Relaxed structures: In2SeS

In In2SeS, every In atom was replaced by Al or Ga. Each began in the structure of In2SeS, and the atoms and the lattice relaxed within its symmetry.

In2SeS (Pmn21), relaxed in LDA (GPAW):
{"group": "Pmn2_1", "cell": {"a": 3.998, "b": 10.743, "c": 4.359}, "sites": [["In", "2a", 0, 0.6259, 0.1215], ["In", "2a", 0, 0.8645, 0.8975], ["S", "2a", 0, 0.4008, 0.9844], ["Se", "2a", 0, 0.1051, 0.9967]]}

In2SeS (Pmn21), relaxed in PBEsol+D3(BJ) (SIESTA) (doubtful: it relaxed to a cell whose proportions differ from the given one's by over 8%):
{"group": "Pmn2_1", "cell": {"a": 4.016, "b": 11.024, "c": 4.129}, "sites": [["In", "2a", 0, 0.6228, 0.0939], ["In", "2a", 0, 0.8654, 0.9253], ["S", "2a", 0, 0.3969, 0.0059], ["Se", "2a", 0, 0.1067, 0.9749]]}

Al2SeS (Pmn21), relaxed in PBEsol (VASP):
{"group": "Pmn2_1", "cell": {"a": 3.697, "b": 9.403, "c": 5.579}, "sites": [["Al", "2a", 0, 0.6186, 0.0959], ["Al", "2a", 0, 0.8755, 0.9291], ["S", "2a", 0, 0.4309, 0.827], ["Se", "2a", 0, 0.1005, 0.148]]}
